Relaxed structures: SrAu2AgZn2

In SrAu2AgZn2, every Sr atom was replaced by Ca, Ba or La. Each began in the structure of SrAu2AgZn2, and the atoms and the lattice relaxed within its symmetry.

SrAu2AgZn2 (P-3m1), relaxed in PBEsol (our DFT code):
{"group": "P-3m1", "cell": {"a": 4.459, "c": 6.979}, "sites": [["Ag", "1b", 0, 0, 0.5], ["Au", "2d", "1/3", "2/3", 0.2917], ["Sr", "1a", 0, 0, 0], ["Zn", "2d", "1/3", "2/3", 0.6753]]}

SrAu2AgZn2 (P-3m1), relaxed in PBEsol+D3 (GPAW):
{"group": "P-3m1", "cell": {"a": 4.46, "c": 6.761}, "sites": [["Ag", "1b", 0, 0, 0.5], ["Au", "2d", "1/3", "2/3", 0.2912], ["Sr", "1a", 0, 0, 0], ["Zn", "2d", "1/3", "2/3", 0.6888]]}

SrAu2AgZn2 (P-3m1), relaxed in WC (SIESTA):
{"group": "P-3m1", "cell": {"a": 4.502, "c": 6.888}, "sites": [["Ag", "1b", 0, 0, 0.5], ["Au", "2d", "1/3", "2/3", 0.2898], ["Sr", "1a", 0, 0, 0], ["Zn", "2d", "1/3", "2/3", 0.6796]]}

CaAu2AgZn2 (P-3m1), relaxed in PBEsol+D3 (GPAW):
{"group": "P-3m1", "cell": {"a": 4.465, "c": 6.137}, "sites": [["Ag", "1b", 0, 0, 0.5], ["Au", "2d", "1/3", "2/3", 0.2715], ["Ca", "1a", 0, 0, 0], ["Zn", "2d", "1/3", "2/3", 0.7176]]}

CaAu2AgZn2 (P-3m1), relaxed in WC (SIESTA):
{"group": "P-3m1", "cell": {"a": 4.482, "c": 6.47}, "sites": [["Ag", "1b", 0, 0, 0.5], ["Au", "2d", "1/3", "2/3", 0.2765], ["Ca", "1a", 0, 0, 0], ["Zn", "2d", "1/3", "2/3", 0.6956]]}

BaAu2AgZn2 (P-3m1), relaxed in PBEsol (our DFT code):
{"group": "P-3m1", "cell": {"a": 4.48, "c": 7.362}, "sites": [["Ag", "1b", 0, 0, 0.5], ["Au", "2d", "1/3", "2/3", 0.301], ["Ba", "1a", 0, 0, 0], ["Zn", "2d", "1/3", "2/3", 0.6627]]}

BaAu2AgZn2 (P-3m1), relaxed in PBEsol+D3 (GPAW):
{"group": "P-3m1", "cell": {"a": 4.461, "c": 7.276}, "sites": [["Ag", "1b", 0, 0, 0.5], ["Au", "2d", "1/3", "2/3", 0.303], ["Ba", "1a", 0, 0, 0], ["Zn", "2d", "1/3", "2/3", 0.6718]]}

BaAu2AgZn2 (P-3m1), relaxed in WC (SIESTA):
{"group": "P-3m1", "cell": {"a": 4.508, "c": 7.344}, "sites": [["Ag", "1b", 0, 0, 0.5], ["Au", "2d", "1/3", "2/3", 0.3016], ["Ba", "1a", 0, 0, 0], ["Zn", "2d", "1/3", "2/3", 0.6667]]}

LaAu2AgZn2 (P-3m1), relaxed in PBEsol (our DFT code):
{"group": "P-3m1", "cell": {"a": 4.487, "c": 6.701}, "sites": [["Ag", "1b", 0, 0, 0.5], ["Au", "2d", "1/3", "2/3", 0.277], ["La", "1a", 0, 0, 0], ["Zn", "2d", "1/3", "2/3", 0.6802]]}

LaAu2AgZn2 (P-3m1), relaxed in PBEsol+D3 (GPAW):
{"group": "P-3m1", "cell": {"a": 4.493, "c": 6.483}, "sites": [["Ag", "1b", 0, 0, 0.5], ["Au", "2d", "1/3", "2/3", 0.2776], ["La", "1a", 0, 0, 0], ["Zn", "2d", "1/3", "2/3", 0.696]]}

LaAu2AgZn2 (P-3m1), relaxed in WC (SIESTA):
{"group": "P-3m1", "cell": {"a": 4.503, "c": 6.677}, "sites": [["Ag", "1b", 0, 0, 0.5], ["Au", "2d", "1/3", "2/3", 0.2771], ["La", "1a", 0, 0, 0], ["Zn", "2d", "1/3", "2/3", 0.6838]]}

LaAu2AgZn2 (P-3m1), held on the lattice of SrAu2AgZn2, relaxed in r2SCAN (our DFT code):
{"group": "P-3m1", "cell": {"a": 4.477, "c": 7.152}, "sites": [["Ag", "1b", 0, 0, 0.5], ["Au", "2d", "1/3", "2/3", 0.2738], ["La", "1a", 0, 0, 0], ["Zn", "2d", "1/3", "2/3", 0.6646]]}

LaAu2AgZn2 (P-3m1), held on the lattice of SrAu2AgZn2, relaxed in PBEsol (our DFT code):
{"group": "P-3m1", "cell": {"a": 4.459, "c": 6.979}, "sites": [["Ag", "1b", 0, 0, 0.5], ["Au", "2d", "1/3", "2/3", 0.275], ["La", "1a", 0, 0, 0], ["Zn", "2d", "1/3", "2/3", 0.6697]]}

LaAu2AgZn2 (P-3m1), held on the lattice of SrAu2AgZn2, relaxed in PBEsol+D3 (GPAW):
{"group": "P-3m1", "cell": {"a": 4.46, "c": 6.759}, "sites": [["Ag", "1b", 0, 0, 0.5], ["Au", "2d", "1/3", "2/3", 0.278], ["La", "1a", 0, 0, 0], ["Zn", "2d", "1/3", "2/3", 0.6874]]}

LaAu2AgZn2 (P-3m1), held on the lattice of SrAu2AgZn2, relaxed in WC (SIESTA):
{"group": "P-3m1", "cell": {"a": 4.502, "c": 6.888}, "sites": [["Ag", "1b", 0, 0, 0.5], ["Au", "2d", "1/3", "2/3", 0.2762], ["La", "1a", 0, 0, 0], ["Zn", "2d", "1/3", "2/3", 0.6777]]}
